Relaxed structures: FeF2

A uniaxial stress strained FeF2 along [001]. Positive strain is tensile. The atoms and the rest of the lattice relaxed, so that the only stress is the imposed one.

FeF2 (P42/mnm), spin-polarized, relaxed in PBE (VASP):
{"group": "P4_2/mnm", "cell": {"a": 4.725, "c": 3.349}, "sites": [["F", "4f", 0.2012, 0.7988, 0.5], ["Fe", "2a", 0, 0, 0]]}

FeF2 (P42/mnm), -0.5% uniaxial strain along [001], spin-polarized, relaxed in PBE (VASP):
{"group": "P4_2/mnm", "cell": {"a": 4.735, "c": 3.332}, "sites": [["F", "4f", 0.2016, 0.7984, 0.5], ["Fe", "2a", 0, 0, 0]]}

FeF2 (P42/mnm), +0.5% uniaxial strain along [001], spin-polarized, relaxed in PBE (VASP):
{"group": "P4_2/mnm", "cell": {"a": 4.715, "c": 3.366}, "sites": [["F", "4f", 0.2008, 0.7992, 0.5], ["Fe", "2a", 0, 0, 0]]}

FeF2 (P42/mnm), +1% uniaxial strain along [001], spin-polarized, relaxed in PBE (VASP):
{"group": "P4_2/mnm", "cell": {"a": 4.706, "c": 3.382}, "sites": [["F", "4f", 0.2005, 0.7995, 0.5], ["Fe", "2a", 0, 0, 0]]}

FeF2 (P42/mnm), +1% uniaxial strain along [001], spin-polarized, relaxed in PBEsol (GPAW):
{"group": "P4_2/mnm", "cell": {"a": 4.631, "c": 3.354}, "sites": [["F", "4f", 0.1977, 0.8023, 0.5], ["Fe", "2a", 0, 0, 0]]}

FeF2 (P42/mnm), +1% uniaxial strain along [001], spin-polarized, relaxed in r2SCAN (VASP):
{"group": "Cmmm", "cell": {"a": 6.543, "b": 6.546, "c": 3.364}, "sites": [["F", "4h", 0.1985, 0, 0.5], ["F", "4i", 0, 0.3014, 0], ["Fe", "2a", 0, 0, 0], ["Fe", "2c", 0, 0.5, 0.5]]}

FeF2 (P42/mnm), +1% uniaxial strain along [001], other dimensions held, spin-polarized, relaxed in PBE (VASP):
{"group": "P4_2/mnm", "cell": {"a": 4.725, "c": 3.382}, "sites": [["F", "4f", 0.201, 0.799, 0.5], ["Fe", "2a", 0, 0, 0]]}
